Relaxed structures: MgLa2Rh4Si3

One point defect at a time was put into MgLa2Rh4Si3: Si vacancy (5-fold site); Rh-on-Si antisite (5-fold site); La interstitial. The perfect cell has 30 atoms. Its lattice was held, and the atoms relaxed.

MgLa2Rh4Si3 (P-4m2), relaxed in r2SCAN:
{"group": "P-4m2", "cell": {"a": 4.171, "c": 10.355}, "sites": [["La", "2g", 0, 0.5, 0.251], ["Mg", "1a", 0, 0, 0], ["Rh", "1c", 0.5, 0.5, 0.5], ["Rh", "1d", 0, 0, 0.5], ["Rh", "2g", 0, 0.5, 0.8569], ["Si", "1b", 0.5, 0.5, 0], ["Si", "2g", 0, 0.5, 0.62]]}

MgLa2Rh4Si3 (P-4m2), relaxed in PBEsol:
{"group": "P-4m2", "cell": {"a": 4.137, "c": 10.297}, "sites": [["La", "2g", 0, 0.5, 0.2514], ["Mg", "1a", 0, 0, 0], ["Rh", "1c", 0.5, 0.5, 0.5], ["Rh", "1d", 0, 0, 0.5], ["Rh", "2g", 0, 0.5, 0.8564], ["Si", "1b", 0.5, 0.5, 0], ["Si", "2g", 0, 0.5, 0.621]]}

A neutral Si vacancy (5-fold site) in MgLa2Rh4Si3 (P-4m2), 30-atom cell, relaxed in r2SCAN:
29
Lattice="-4.1708 4.1708 0 -4.1708 -8.3416 0 0 0 10.3547" pbc="T T T"
Mg -4.222 -4.048 0.012
Mg -4.12 4.048 0.012
Si -6.269 -2.02 0.058
Si -2.073 2.02 0.058
Rh -2.111 -3.938 1.474
Rh -2.059 -0.233 1.474
Rh -6.256 -4.171 1.568
La -4.171 -6.256 2.6
La -4.273 -2.07 2.694
La -4.069 2.07 2.694
Si -6.256 -4.171 4.025
Si -2.115 -4.164 3.959
Si -2.056 -0.007 3.959
Rh -4.173 -4.152 5.164
Rh -6.273 -2.068 5.163
Rh -2.085 -2.085 5.162
Rh -4.171 0 5.157
Rh -2.068 2.068 5.163
Rh -4.169 4.152 5.164
Si -4.19 -2.069 6.359
Si -4.152 2.069 6.359
La -6.256 -4.171 7.631
La -2.174 -4.176 7.674
La -1.997 0.005 7.674
Rh -4.292 -2.038 8.79
Rh -4.049 2.038 8.79
Rh -4.171 -6.256 9.175
Si -2.085 -2.085 10.179
Mg -4.171 0 10.344

A neutral Si vacancy (5-fold site) in MgLa2Rh4Si3 (P-4m2), 30-atom cell, relaxed in PBEsol:
29
Lattice="-4.1368 4.1368 0 -4.137 -8.2738 0 0 0 10.2967" pbc="T T T"
Mg -4.192 -4.057 0.001
Si -6.239 -2.01 0.05
Mg -4.137 0 0.001
Si -2.035 2.01 0.05
Mg -4.082 4.057 0.001
Rh -2.103 -3.923 1.47
Rh -2.033 -0.214 1.47
Rh -6.205 -4.137 1.567
La -4.137 -6.205 2.601
La -4.239 -2.067 2.681
La -4.034 2.067 2.681
Si -2.096 -4.133 3.924
Si -2.041 -0.004 3.924
Si -6.205 -4.137 4.005
Rh -2.068 -2.068 5.134
Rh -4.137 0 5.129
Rh -4.138 -8.267 5.161
Rh -6.168 -6.223 5.159
Rh -4.136 -4.143 5.161
Rh -6.243 -2.051 5.159
Si -4.155 -2.055 6.334
Si -4.118 2.055 6.334
La -6.205 -4.137 7.58
La -2.138 -4.135 7.636
La -1.999 -0.002 7.636
Rh -4.26 -2.03 8.75
Rh -4.014 2.03 8.75
Rh -4.137 -6.205 8.987
Si -2.068 -2.068 10.126

A neutral Rh-on-Si antisite (5-fold site) in MgLa2Rh4Si3 (P-4m2), 30-atom cell, relaxed in r2SCAN:
30
Lattice="-4.1708 4.1708 0 -4.1708 -8.3416 0 0 0 10.3547" pbc="T T T"
Mg -4.195 -3.994 0.003
Mg -4.147 3.994 0.003
Si -6.236 -2.025 0.09
Si -2.106 2.025 0.09
Rh -6.256 -4.171 1.495
Rh -2.088 -4.022 1.461
Rh -2.083 -0.149 1.461
La -4.171 -6.256 2.591
La -4.217 -2.06 2.66
La -4.124 2.06 2.66
Si -6.256 -4.171 3.941
Si -2.112 -4.178 3.925
Si -2.059 0.007 3.925
Rh -4.173 -4.164 5.127
Rh -6.263 -2.076 5.122
Rh -2.085 -2.085 5.131
Rh -4.171 0 5.128
Rh -2.079 2.076 5.122
Rh -4.168 4.164 5.127
Si -4.183 -2.074 6.339
Si -4.159 2.074 6.339
Rh -4.171 -6.256 6.868
La -6.256 -4.171 7.636
La -2.163 -4.201 7.662
La -2.008 0.03 7.662
Rh -4.227 -2.015 8.77
Rh -4.115 2.015 8.77
Rh -4.171 -6.256 9.314
Si -2.085 -2.085 10.218
Mg -4.171 0 10.326

A neutral Rh-on-Si antisite (5-fold site) in MgLa2Rh4Si3 (P-4m2), 30-atom cell, relaxed in PBEsol:
30
Lattice="-4.1368 4.1368 0 -4.137 -8.2738 0 0 0 10.2967" pbc="T T T"
Mg -4.159 -3.961 0.002
Mg -4.115 3.961 0.002
Si -6.187 -1.997 0.1
Si -2.087 1.997 0.1
Rh -6.205 -4.137 1.487
Rh -2.071 -3.96 1.461
Rh -2.065 -0.176 1.461
La -4.137 -6.205 2.576
La -4.188 -2.042 2.65
La -4.086 2.042 2.65
Si -6.205 -4.137 3.903
Si -2.098 -4.143 3.89
Si -2.039 0.006 3.89
Rh -6.186 -6.214 5.101
Rh -8.268 -4.13 5.108
Rh -4.142 -4.144 5.108
Rh -6.225 -2.06 5.101
Rh -2.068 -2.068 5.102
Rh -4.137 0 5.096
Si -4.15 -2.061 6.311
Si -4.124 2.061 6.311
Rh -4.137 -6.205 6.825
La -2.141 -4.164 7.614
La -6.205 -4.137 7.597
La -1.995 0.027 7.614
Rh -4.2 -1.992 8.716
Rh -4.074 1.992 8.716
Rh -4.137 -6.205 9.252
Si -2.068 -2.068 10.134
Mg -4.137 0 10.276

A neutral La interstitial in MgLa2Rh4Si3 (P-4m2), 30-atom cell, relaxed in r2SCAN:
31
Lattice="-4.1708 4.1708 0 -4.1708 -8.3416 0 0 0 10.3547" pbc="T T T"
Mg 0 0 0.046
Mg -4.116 -4.013 0.155
Si -2.017 -2.198 0.16
Si -6.325 -1.973 0.16
Mg -4.225 -0.157 0.155
La -2.085 2.085 0.5
Rh -2.085 -4.171 1.659
Rh -6.285 -3.924 1.726
Rh -2.056 -0.246 1.726
La -4.171 -2.085 2.766
La -4.113 -6.244 2.9
La -4.228 2.073 2.9
Si -2.085 -4.171 4.03
Si -6.277 -4.231 4.117
Si -2.065 0.061 4.117
Rh -6.269 -2.072 5.23
Rh -2.072 -2.099 5.23
Rh -4.157 -4.16 5.265
Rh -4.185 -0.011 5.265
Rh 0 0 5.356
Rh -2.085 2.085 5.431
Si -4.171 -2.085 6.409
Si -4.192 -6.179 6.527
Si -4.15 2.008 6.527
La -6.224 -3.598 7.83
La -2.117 -0.573 7.83
La -2.085 -4.171 7.898
Si -2.085 2.085 7.941
Rh -4.171 -2.085 8.898
Rh -4.137 -6.151 8.996
Rh -4.205 1.98 8.996

A neutral La interstitial in MgLa2Rh4Si3 (P-4m2), 30-atom cell, relaxed in PBEsol:
31
Lattice="-4.1368 4.1368 0 -4.137 -8.2738 0 0 0 10.2967" pbc="T T T"
Mg 0 0 0.029
Si -2.014 -2.184 0.15
Si -6.259 -1.953 0.15
Mg -4.109 -3.986 0.162
Mg -4.165 -0.151 0.162
La -2.068 2.068 0.504
Rh -2.068 -4.137 1.637
Rh -6.253 -3.88 1.721
Rh -2.02 -0.257 1.721
La -4.137 -2.068 2.753
La -4.089 -6.19 2.883
La -4.185 2.053 2.883
Si -2.068 -4.137 3.991
Si -6.23 -4.196 4.086
Si -2.044 0.059 4.086
Rh -4.124 -4.123 5.233
Rh -6.216 -2.051 5.197
Rh -2.058 -2.086 5.197
Rh -4.15 -0.014 5.233
Rh 0 0 5.337
Rh -2.068 2.068 5.407
Si -4.137 -2.068 6.395
Si -4.141 -6.124 6.498
Si -4.133 1.987 6.498
La -6.176 -3.576 7.78
La -2.097 -0.561 7.78
La -2.068 -4.137 7.854
Si -2.068 2.068 7.906
Rh -4.097 -6.094 8.945
Rh -4.137 -2.068 8.854
Rh -4.176 1.957 8.945
